Crystal record: Ru2NiAl (Fm-3m)

The starting structure is that of Co2NiAl (I4/mmm), with Co replaced by Ru.

Structure relaxed by PBEsol in the program VASP. Relaxed separately: the machine-learned potential SevenNet-l3i5.

Computing times, on virtual CPUs of a shared server
Method | k-points | One run
PBEsol (VASP) | 12×12×12 | 93 s on 1 CPU
SevenNet-l3i5 | n/a | under 1 s on 1 CPU
One run is the wall time to compute the 4-atom cell from scratch, at fixed geometry with those k-points, plus any analysis of its bands, orbitals and charges, which differs between methods.

A machine-learned potential finds that this structure, once disturbed, distorts and gains at least 5 meV per atom. The density of states is a broadened average over interpolated bands, and can be 20% or more from the value at the Fermi level itself. The properties listed below are for a state with no moment on Ni. The Fermi velocity is from interpolated bands, which at times puts it 10 to 20% too low. The k-mesh alone can make changes of about 3% in the density of states, so its trend here is hardly resolved.

The crystal is cubic (Fm-3m). Its primitive cell in POSCAR format:
Ru2NiAl
1.0
-2.0724 2.0724 2.9308
2.0724 -2.0724 2.9308
2.0724 2.0724 -2.9308
Al Ni Ru
1 1 2
Direct
0 0 0
0.5 0.5 0
0.75 0.25 0.5
0.25 0.75 0.5

At 0 K, PBEsol finds no imaginary vibration at the zone centre.

Property | Method and value
Formation energy (eV/atom) | PBEsol gives −0.154, SevenNet-l3i5 gives −0.181
Volume per atom (Å³) | PBEsol gives 12.59, SevenNet-l3i5 gives 12.98
Bulk modulus (GPa) | SevenNet-l3i5 gives 238
Density of states at E_F (states/eV per atom) | PBEsol gives 1.13
Highest phonon at Γ (cm⁻¹) | PBEsol gives 350, SevenNet-l3i5 gives 274
Mean Fermi velocity (10⁵ m/s) | PBEsol gives 2.8

It has no band gap in PBEsol, and the states at the Fermi level are mainly Ru d and Ni d.